Computed properties of Na2LaYTeS3 (Pm)

This crystal was built from Na2LaYSe4 (P2/m) by replacing Se by S, then replacing 25% of the S by Te in an ordered pattern.

We optimised the atoms and lattice with plane-wave PBEsol in VASP, keeping the symmetry. We then ran the hybrid HSE06 (VASP) on the result. For comparison we relaxed it with the machine-learned potential PET-OMat-S.

Computing times, on virtual CPUs of a shared AMD EPYC server
Method | k-points | One run
PBEsol (VASP) | 4×6×4 | 3.1 min on 1 CPU
r2SCAN (VASP) | 4×6×4 | 4.1 min on 2 CPUs
B1WC (VASP) | 2×3×2 | 2.4 min on 6 CPUs
HSE06 (VASP) | 2×3×2 | 2.8 min on 6 CPUs
PET-OMat-S | n/a | under 1 s on 1 CPU
One run is the wall time to compute the 8-atom cell from scratch, at fixed geometry with those k-points, plus any analysis of its bands, orbitals and charges, which differs between methods.

Spin-orbit coupling is left out of the properties listed below, though the crystal holds Te. The formation energy's elemental references include the S8 molecule.

{"space_group": "Pm (No. 6)", "abc_angstrom": [7.204, 4.152, 7.22], "angles": [90, 108.13, 90], "sites": [["Na", "1a", 0.971, 0, 0.9915], ["Na", "1b", 0.5254, 0.5, 0.022], ["Te", "1a", 0.2623, 0, 0.7653], ["S", "1a", 0.7509, 0, 0.2647], ["S", "1b", 0.2739, 0.5, 0.2826], ["S", "1b", 0.7236, 0.5, 0.7044], ["Y", "1a", 0.5026, 0, 0.4866], ["La", "1b", 0.9903, 0.5, 0.4828]]}

Property | PBEsol | HSE06 | PET-OMat-S
Band gap (eV) | 1.40 | 2.22 | n/a
Formation energy (eV/atom) | −1.695 | n/a | −1.703
Volume per atom (Å³) | 25.66 | n/a | 26.80
Bulk modulus (GPa) | 39 | n/a | 34
Harmonic-mean electron mass (m_e) | 0.524 | n/a | n/a

In PBEsol the gap is indirect; the valence edge is mainly Te p; the conduction edge is mainly Y d and La d.

At 0 K, PBEsol finds no imaginary vibration at the zone centre. Its PBEsol energy of mixing from Na2LaYS4 and Na2LaYTe4 in the P2/m structure is +37 meV/atom.